Relaxed structures: YLuAl2O6

In YLuAl2O6, every Lu atom was replaced by Sc or La. Each began in the structure of YLuAl2O6, and the atoms and the lattice relaxed within its symmetry.

YScAl2O6 (P-3m1), held on the lattice of YLuAl2O6, relaxed in PBE (VASP):
{"group": "P-3m1", "cell": {"a": 3.43, "c": 11.483}, "sites": [["Al", "2d", "1/3", "2/3", 0.2432], ["O", "2c", 0, 0, 0.2429], ["O", "2d", "1/3", "2/3", 0.0828], ["O", "2d", "1/3", "2/3", 0.4047], ["Sc", "1a", 0, 0, 0], ["Y", "1b", 0, 0, 0.5]]}
